Relaxed structures: Ni2GeSi

Films of Ni2GeSi with (100) faces were cut to different thicknesses. Each has the bulk's composition, and bare surfaces. Indices refer to the conventional cell of the ordered crystal (Pmn21). The in-plane lattice was held at the bulk's, and all atoms relaxed.

Ni2GeSi (Pmn21), relaxed in PBE (VASP):
{"group": "Pmn2_1", "cell": {"a": 3.408, "b": 5.32, "c": 5.726}, "sites": [["Ge", "2a", 0, 0.436, 0.0845], ["Ni", "2a", 0, 0.2444, 0.6894], ["Ni", "2a", 0, 0.77, 0.8117], ["Si", "2a", 0, 0.9348, 0.4144]]}

The (100) surface of Ni2GeSi (Pmn21), 5.1 Å film, relaxed in PBE (VASP):
12
Lattice="5.3198 0 0 0 5.7259 0 0 0 16.3839" pbc="T T F"
Ge 2.3 2.462 6.502
Ni 4.118 3.961 6.639
Ni 1.337 4.64 6.65
Si 4.946 0.368 6.654
Ni 1.244 1.121 8.192
Ni 3.997 1.793 8.192
Si 0.354 3.312 8.192
Ge 2.971 5.266 8.192
Si 4.946 0.368 9.73
Ni 4.118 3.961 9.744
Ni 1.337 4.64 9.734
Ge 2.3 2.462 9.882

The (100) surface of Ni2GeSi (Pmn21), 6.8 Å film, relaxed in PBE (VASP):
16
Lattice="5.3198 0 0 0 5.7259 0 0 0 18.0758" pbc="T T F"
Ge 2.269 2.434 6.423
Si 4.928 0.364 6.621
Ni 4.087 3.965 6.651
Ni 1.337 4.634 6.654
Ni 4.003 1.784 8.149
Ni 1.222 1.117 8.164
Si 0.341 3.341 8.198
Ge 2.964 5.265 8.221
Si 4.979 0.478 9.878
Ge 2.356 2.402 9.855
Ni 4.098 3.98 9.912
Ni 1.317 4.646 9.926
Ni 1.233 1.102 11.425
Ni 3.983 1.771 11.422
Si 0.392 3.227 11.455
Ge 3.051 5.297 11.653

The (100) surface of Ni2GeSi (Pmn21), 8.5 Å film, relaxed in PBE (VASP):
20
Lattice="5.3198 0 0 0 5.7259 0 0 0 19.7678" pbc="T T F"
Ge 2.289 2.434 6.425
Si 4.946 0.359 6.638
Ni 4.097 3.955 6.648
Ni 1.35 4.64 6.648
Ni 1.238 1.117 8.176
Ni 4.007 1.776 8.186
Si 0.358 3.325 8.172
Ge 2.977 5.264 8.202
Si 4.985 0.503 9.884
Ge 2.326 2.408 9.884
Ni 4.115 3.954 9.884
Ni 1.297 4.653 9.884
Ni 1.238 1.117 11.592
Ni 4.007 1.776 11.582
Si 0.358 3.325 11.596
Ge 2.977 5.264 11.565
Si 4.946 0.359 13.13
Ni 4.097 3.955 13.119
Ni 1.35 4.64 13.12
Ge 2.289 2.434 13.343

The (100) surface of Ni2GeSi (Pmn21), 10.2 Å film, relaxed in PBE (VASP):
24
Lattice="5.3198 0 0 0 5.7259 0 0 0 21.4597" pbc="T T F"
Ge 2.294 2.426 6.396
Si 4.94 0.355 6.641
Ni 1.346 4.638 6.642
Ni 4.093 3.954 6.659
Ni 1.236 1.117 8.174
Ni 4.004 1.781 8.179
Si 0.363 3.33 8.176
Ge 2.964 5.256 8.212
Si 4.976 0.49 9.859
Ge 2.318 2.406 9.865
Ni 4.11 3.953 9.889
Ni 1.302 4.65 9.919
Ni 4.018 1.787 11.541
Ni 1.21 1.09 11.57
Si 0.343 3.353 11.6
Ge 3.002 5.269 11.595
Ge 2.356 2.393 13.248
Si 4.957 0.467 13.284
Ni 4.084 3.98 13.286
Ni 1.315 4.644 13.28
Ni 1.227 1.091 14.801
Ni 3.974 1.775 14.817
Si 0.38 3.218 14.819
Ge 3.026 5.289 15.064
